Relaxed structures: Pb3CdSe4

Biaxial strain was applied to Pb3CdSe4 in the (100) plane. Positive strain is tensile. Indices refer to the conventional cell of the ordered crystal (P4/mmm). On the cubic axes of the simpler crystal in which Cd and Pb aren't told apart, (100) is of the type {110}. The atoms and the rest of the lattice relaxed, so that the only stress is the imposed one.

Pb3CdSe4 (P4/mmm), unstable to distortion according to a learned potential, relaxed in PBEsol (VASP):
{"group": "P4/mmm", "cell": {"a": 4.256, "c": 11.954}, "sites": [["Cd", "1b", 0, 0, 0.5], ["Pb", "1a", 0, 0, 0], ["Pb", "2h", 0.5, 0.5, 0.2563], ["Se", "1c", 0.5, 0.5, 0], ["Se", "1d", 0.5, 0.5, 0.5], ["Se", "2g", 0, 0, 0.2653]]}

Pb3CdSe4 (P4/mmm), unstable to distortion according to a learned potential, relaxed in LDA (GPAW):
{"group": "P4/mmm", "cell": {"a": 4.201, "c": 11.807}, "sites": [["Cd", "1b", 0, 0, 0.5], ["Pb", "1a", 0, 0, 0], ["Pb", "2h", 0.5, 0.5, 0.2559], ["Se", "1c", 0.5, 0.5, 0], ["Se", "1d", 0.5, 0.5, 0.5], ["Se", "2g", 0, 0, 0.2644]]}

Pb3CdSe4 (P4/mmm), unstable to distortion according to a learned potential, relaxed in r2SCAN-L (VASP):
{"group": "P4/mmm", "cell": {"a": 4.32, "c": 12.119}, "sites": [["Cd", "1b", 0, 0, 0.5], ["Pb", "1a", 0, 0, 0], ["Pb", "2h", 0.5, 0.5, 0.2576], ["Se", "1c", 0.5, 0.5, 0], ["Se", "1d", 0.5, 0.5, 0.5], ["Se", "2g", 0, 0, 0.2663]]}

Pb3CdSe4 (P4/mmm), -2% biaxial strain in the (100) plane, relaxed in r2SCAN (VASP):
{"group": "Pmmm", "cell": {"a": 4.223, "b": 4.379, "c": 11.845}, "sites": [["Cd", "1c", 0, 0, 0.5], ["Pb", "1a", 0, 0, 0], ["Pb", "2t", 0.5, 0.5, 0.2567], ["Se", "1f", 0.5, 0.5, 0], ["Se", "1h", 0.5, 0.5, 0.5], ["Se", "2q", 0, 0, 0.2656]]}

Pb3CdSe4 (P4/mmm), -2% biaxial strain in the (100) plane, relaxed in PBEsol (VASP):
{"group": "Pmmm", "cell": {"a": 4.171, "b": 4.325, "c": 11.715}, "sites": [["Cd", "1c", 0, 0, 0.5], ["Pb", "1a", 0, 0, 0], ["Pb", "2t", 0.5, 0.5, 0.2555], ["Se", "1f", 0.5, 0.5, 0], ["Se", "1h", 0.5, 0.5, 0.5], ["Se", "2q", 0, 0, 0.264]]}

Pb3CdSe4 (P4/mmm), -2% biaxial strain in the (100) plane, relaxed in r2SCAN-L (VASP):
{"group": "Pmmm", "cell": {"a": 4.234, "b": 4.395, "c": 11.876}, "sites": [["Cd", "1c", 0, 0, 0.5], ["Pb", "1a", 0, 0, 0], ["Pb", "2t", 0.5, 0.5, 0.2566], ["Se", "1f", 0.5, 0.5, 0], ["Se", "1h", 0.5, 0.5, 0.5], ["Se", "2q", 0, 0, 0.2653]]}

Pb3CdSe4 (P4/mmm), -1% biaxial strain in the (100) plane, relaxed in r2SCAN (VASP):
{"group": "Pmmm", "cell": {"a": 4.267, "b": 4.344, "c": 11.966}, "sites": [["Cd", "1c", 0, 0, 0.5], ["Pb", "1a", 0, 0, 0], ["Pb", "2t", 0.5, 0.5, 0.2571], ["Se", "1f", 0.5, 0.5, 0], ["Se", "1h", 0.5, 0.5, 0.5], ["Se", "2q", 0, 0, 0.266]]}

Pb3CdSe4 (P4/mmm), -1% biaxial strain in the (100) plane, relaxed in PBEsol (VASP):
{"group": "Pmmm", "cell": {"a": 4.213, "b": 4.29, "c": 11.835}, "sites": [["Cd", "1c", 0, 0, 0.5], ["Pb", "1a", 0, 0, 0], ["Pb", "2t", 0.5, 0.5, 0.2558], ["Se", "1f", 0.5, 0.5, 0], ["Se", "1h", 0.5, 0.5, 0.5], ["Se", "2q", 0, 0, 0.2642]]}

Pb3CdSe4 (P4/mmm), -1% biaxial strain in the (100) plane, relaxed in r2SCAN-L (VASP):
{"group": "Pmmm", "cell": {"a": 4.277, "b": 4.356, "c": 11.997}, "sites": [["Cd", "1c", 0, 0, 0.5], ["Pb", "1a", 0, 0, 0], ["Pb", "2t", 0.5, 0.5, 0.257], ["Se", "1f", 0.5, 0.5, 0], ["Se", "1h", 0.5, 0.5, 0.5], ["Se", "2q", 0, 0, 0.2658]]}

Pb3CdSe4 (P4/mmm), +1% biaxial strain in the (100) plane, relaxed in r2SCAN (VASP):
{"group": "Pmmm", "cell": {"a": 4.277, "b": 4.353, "c": 12.207}, "sites": [["Cd", "1c", 0, 0, 0.5], ["Pb", "1a", 0, 0, 0], ["Pb", "2t", 0.5, 0.5, 0.2584], ["Se", "1f", 0.5, 0.5, 0], ["Se", "1h", 0.5, 0.5, 0.5], ["Se", "2q", 0, 0, 0.2673]]}

Pb3CdSe4 (P4/mmm), +1% biaxial strain in the (100) plane, relaxed in PBEsol (VASP):
{"group": "Pmmm", "cell": {"a": 4.22, "b": 4.298, "c": 12.074}, "sites": [["Cd", "1c", 0, 0, 0.5], ["Pb", "1a", 0, 0, 0], ["Pb", "2t", 0.5, 0.5, 0.2567], ["Se", "1f", 0.5, 0.5, 0], ["Se", "1h", 0.5, 0.5, 0.5], ["Se", "2q", 0, 0, 0.2655]]}

Pb3CdSe4 (P4/mmm), +1% biaxial strain in the (100) plane, relaxed in r2SCAN-L (VASP):
{"group": "Pmmm", "cell": {"a": 4.288, "b": 4.364, "c": 12.24}, "sites": [["Cd", "1c", 0, 0, 0.5], ["Pb", "1a", 0, 0, 0], ["Pb", "2t", 0.5, 0.5, 0.2582], ["Se", "1f", 0.5, 0.5, 0], ["Se", "1h", 0.5, 0.5, 0.5], ["Se", "2q", 0, 0, 0.267]]}

Pb3CdSe4 (P4/mmm), +2% biaxial strain in the (100) plane, relaxed in r2SCAN (VASP):
{"group": "Pmmm", "cell": {"a": 4.246, "b": 4.396, "c": 12.328}, "sites": [["Cd", "1c", 0, 0, 0.5], ["Pb", "1a", 0, 0, 0], ["Pb", "2t", 0.5, 0.5, 0.2592], ["Se", "1f", 0.5, 0.5, 0], ["Se", "1h", 0.5, 0.5, 0.5], ["Se", "2q", 0, 0, 0.2682]]}

Pb3CdSe4 (P4/mmm), +2% biaxial strain in the (100) plane, relaxed in PBEsol (VASP):
{"group": "Pmmm", "cell": {"a": 4.188, "b": 4.341, "c": 12.194}, "sites": [["Cd", "1c", 0, 0, 0.5], ["Pb", "1a", 0, 0, 0], ["Pb", "2t", 0.5, 0.5, 0.2573], ["Se", "1f", 0.5, 0.5, 0], ["Se", "1h", 0.5, 0.5, 0.5], ["Se", "2q", 0, 0, 0.266]]}

Pb3CdSe4 (P4/mmm), +2% biaxial strain in the (100) plane, relaxed in LDA (GPAW):
{"group": "Pmmm", "cell": {"a": 4.134, "b": 4.285, "c": 12.044}, "sites": [["Cd", "1c", 0, 0, 0.5], ["Pb", "1a", 0, 0, 0], ["Pb", "2t", 0.5, 0.5, 0.257], ["Se", "1f", 0.5, 0.5, 0], ["Se", "1h", 0.5, 0.5, 0.5], ["Se", "2q", 0, 0, 0.266]]}

Pb3CdSe4 (P4/mmm), +2% biaxial strain in the (100) plane, relaxed in r2SCAN-L (VASP):
{"group": "Pmmm", "cell": {"a": 4.257, "b": 4.407, "c": 12.361}, "sites": [["Cd", "1c", 0, 0, 0.5], ["Pb", "1a", 0, 0, 0], ["Pb", "2t", 0.5, 0.5, 0.2591], ["Se", "1f", 0.5, 0.5, 0], ["Se", "1h", 0.5, 0.5, 0.5], ["Se", "2q", 0, 0, 0.2679]]}

Pb3CdSe4 (P4/mmm), +2% biaxial strain in the (100) plane, other dimensions held, relaxed in r2SCAN (VASP):
{"group": "Pmmm", "cell": {"a": 4.31, "b": 4.396, "c": 12.328}, "sites": [["Cd", "1c", 0, 0, 0.5], ["Pb", "1a", 0, 0, 0], ["Pb", "2t", 0.5, 0.5, 0.2597], ["Se", "1f", 0.5, 0.5, 0], ["Se", "1h", 0.5, 0.5, 0.5], ["Se", "2q", 0, 0, 0.2686]]}

Pb3CdSe4 (P4/mmm), +2% biaxial strain in the (100) plane, other dimensions held, relaxed in PBEsol (VASP):
{"group": "Pmmm", "cell": {"a": 4.256, "b": 4.341, "c": 12.194}, "sites": [["Cd", "1c", 0, 0, 0.5], ["Pb", "1a", 0, 0, 0], ["Pb", "2t", 0.5, 0.5, 0.2579], ["Se", "1f", 0.5, 0.5, 0], ["Se", "1h", 0.5, 0.5, 0.5], ["Se", "2q", 0, 0, 0.2672]]}

Pb3CdSe4 (P4/mmm), +2% biaxial strain in the (100) plane, other dimensions held, relaxed in r2SCAN-L (VASP):
{"group": "Pmmm", "cell": {"a": 4.32, "b": 4.407, "c": 12.361}, "sites": [["Cd", "1c", 0, 0, 0.5], ["Pb", "1a", 0, 0, 0], ["Pb", "2t", 0.5, 0.5, 0.2596], ["Se", "1f", 0.5, 0.5, 0], ["Se", "1h", 0.5, 0.5, 0.5], ["Se", "2q", 0, 0, 0.2684]]}
